Crystal record: Ru8Fe4B (Fd-3m)

The starting structure is that of Mg8Rh4B (Fd-3m), with Rh replaced by Fe, and Mg replaced by Ru.

VASP relaxed the atoms and the lattice in PBE, with PBE PAW potentials (B, Fe_pv, Ru_pv), a 520 eV cutoff, Gaussian smearing of 0.1 eV and 4×4×4 k-points along the computed cell's own vectors. The spins are collinear and spin–orbit coupling is left out, so no moment has an orbital part. An atom's moment is the part within a sphere round it, so the atoms' moments needn't add up to the cell's. In a test, a search of spin orders like the one below ended with antiparallel spins for three in four known antiferromagnets, and with parallel ones for seven in eight ferromagnets.

Computing times, on virtual CPUs of a shared server
Method | k-points | Work | Runs | Total CPU time
PBE (VASP) | 4×4×4 | 1 cell of 26 atoms, relaxed | 4 | 4.6 h
A total includes any relaxation, mostly from another method's geometry, and further runs for band edges, spin states, other properties or references, whose cells and meshes can differ.

A machine-learned potential finds that the relaxed structure, once disturbed, distorts and gains about 23 meV per atom or more. The PBE formation energy is against the pure elements, each relaxed by the same method, and has no fitted corrections. In a test on known compounds, such values lay typically 0.05 eV per atom from measured enthalpies, and over 0.18 in one case of ten.

Net spin moment of the 26-atom cell: PBE gives 0.72 μB
Formation energy: PBE gives 0.329 eV/atom
Volume: PBE gives 12.76 Å³ per atom

In PBE the state given has no atom with a moment of 0.1 μB or more, and no gap or one of under 0.1 eV. Its spins started with sizes of 3 μB on Fe. The crystal was first relaxed from a start with parallel spins, and two other patterns of signs were then tried at that geometry. The first state is the one given. The nearest other had no atom with a moment of 0.1 μB or more, with a net moment of 0.00 μB for this cell, and lay within 1 meV per atom of Fe of it, above or below. So small a difference leaves the true order open. The relaxation kept the symmetry of the atoms and their starting spins. Any distortions of under 0.02 Å were then averaged out.

As the formation energy is positive, the crystal is unstable against its elements in this method.

The crystal is cubic (Fd-3m). Its 26-atom cell in fractional coordinates:
a, b, c = 7.771, 7.771, 7.771 Å; α, β, γ = 60°, 60°, 60°
B 0.25 0.25 0.25
B 0 0 0
Fe 0.8975 0.8975 0.8975
Fe 0.8975 0.3074 0.8975
Fe 0.3074 0.8975 0.8975
Fe 0.3525 0.3525 0.9426
Fe 0.9426 0.3525 0.3525
Fe 0.8975 0.8975 0.3074
Fe 0.3525 0.9426 0.3525
Fe 0.3525 0.3525 0.3525
Ru 0.9534 0.9534 0.5466
Ru 0.2966 0.7034 0.2966
Ru 0.7034 0.2966 0.7034
Ru 0.2966 0.2966 0.7034
Ru 0.7034 0.2966 0.2966
Ru 0.7034 0.7034 0.2966
Ru 0.125 0.125 0.625
Ru 0.9534 0.5466 0.5466
Ru 0.5466 0.9534 0.9534
Ru 0.5466 0.9534 0.5466
Ru 0.125 0.625 0.125
Ru 0.5466 0.5466 0.9534
Ru 0.9534 0.5466 0.9534
Ru 0.125 0.125 0.125
Ru 0.625 0.125 0.125
Ru 0.2966 0.7034 0.7034

Spin moments in μB, in the same order of atoms:
PBE: 0.00 0.00 0.08 0.08 0.08 0.08 0.08 0.08 0.08 0.08 0.00 0.00 0.00 0.00 0.00 0.00 0.01 0.00 0.00 0.00 0.01 0.00 0.00 0.01 0.01 0.00